Trigonal Co3Cu3Sn2 from first principles

Co3Cu3Sn2 was derived from Ni3Cu3Sn2 (R-3m; itself made from Cu3Sn by substitution) by replacing Ni by Co.

Structure relaxed by PBE in a DFT program. Also run on that structure: r2SCAN. Relaxed separately: the machine-learned potential MACE-MPA-0.

Computing times, on virtual CPUs of a shared Intel Xeon (Granite Rapids) server
Method | k-points | One run
PBE | 10×10×10 | 2 min on 6 CPUs
r2SCAN | 10×10×10 | 2.6 min on 6 CPUs
MACE-MPA-0 | n/a | under 1 s on 1 CPU
One run is the wall time to compute the 8-atom cell from scratch, at fixed geometry with those k-points, plus any analysis of its bands, orbitals and charges, which differs between methods.

A machine-learned potential finds that this structure, once disturbed, distorts and gains at least 26 meV per atom. Bulk Co3Cu3Sn2 was computed with parallel spins. At its relaxed geometry under PBE, the lower of two antiparallel starts ends within 15 meV per magnetic atom, so the true order is left open.

The crystal is trigonal (R-3m). Its primitive cell in POSCAR format:
Co3Cu3Sn2
1.0
2.1478 3.7201 0
-2.1478 3.7201 0
0 -2.48 6.9042
Co Cu Sn
3 3 2
Direct
0 0 0
0.8813 0.8813 0.6438
0.1187 0.1187 0.3562
0.3749 0.3749 0.1246
0.6251 0.6251 0.8754
0.5 0.5 0.5
0.2456 0.2456 0.7368
0.7544 0.7544 0.2632

At 0 K, MACE-MPA-0 finds it unstable, with imaginary vibration in a supercell of 32 atoms (down to 31i cm⁻¹). In PBE it is unstable against its elements.

Method | Formation energy (eV/atom) | Spin moment per atom (μB) | Volume per atom (Å³) | Bulk modulus (GPa)
PBE | 0.130 | 0.40 | 13.79 | n/a
MACE-MPA-0 | 0.099 | n/a | 13.46 | 149
r2SCAN | n/a | 0.52 | n/a | n/a

It has no band gap in PBE, and the states at the Fermi level are mainly Co d.